Relaxed structures: InAlTe3

Sheets with different numbers of (001) layers were taken from layered InAlTe3, stacked as in the bulk. Indices refer to the conventional cell of the ordered crystal (Cm). Each sheet stands free in vacuum, and its atoms and in-plane lattice relaxed.

A sheet of InAlTe3 (Cm), 1 layer, relaxed in PBE+D3(BJ) (VASP):
5
Lattice="4.1224 0 0 -2.0612 3.5762 0 0 0 19.8132" pbc="T T F"
Te 2.061 1.314 6.482
In 0 2.559 8.041
Te 2.061 3.182 10.139
Al 2.061 1.237 12.019
Te 0 2.437 13.342

A sheet of InAlTe3 (Cm), 2 layers, relaxed in PBE+D3(BJ) (VASP):
10
Lattice="4.113 0 0 -2.0565 3.5773 0 0 0 29.6778" pbc="T T F"
Te 2.056 1.317 6.367
In 0 2.565 7.934
Te 2.056 3.192 10.034
Al 2.056 1.221 11.896
Te 0 2.425 13.225
Te 2.056 1.302 16.457
In 0 2.548 18.022
Te 2.056 3.168 20.12
Al 2.056 1.208 21.993
Te 0 2.409 23.321
